Relaxed structures: CsSnBr3

In CsSnBr3, a fraction x of the Cs atoms was replaced by Rb. Every composition used one cell of 15 atoms with 3 of these sites, and the atoms and the lattice relaxed.

CsSnBr3 (R-3m), relaxed in PBE (VASP):
{"group": "R-3m", "cell": {"a": 8.335, "c": 10.204}, "sites": [["Br", "9e", 0, 0.5, 0], ["Cs", "3a", 0, 0, 0], ["Sn", "3b", 0, 0, 0.5]]}

RbSnBr3 (R-3m), relaxed in PBE (VASP):
{"group": "R-3m", "cell": {"a": 8.297, "c": 10.155}, "sites": [["Br", "9e", 0, 0.5, 0], ["Rb", "3a", 0, 0, 0], ["Sn", "3b", 0, 0, 0.5]]}
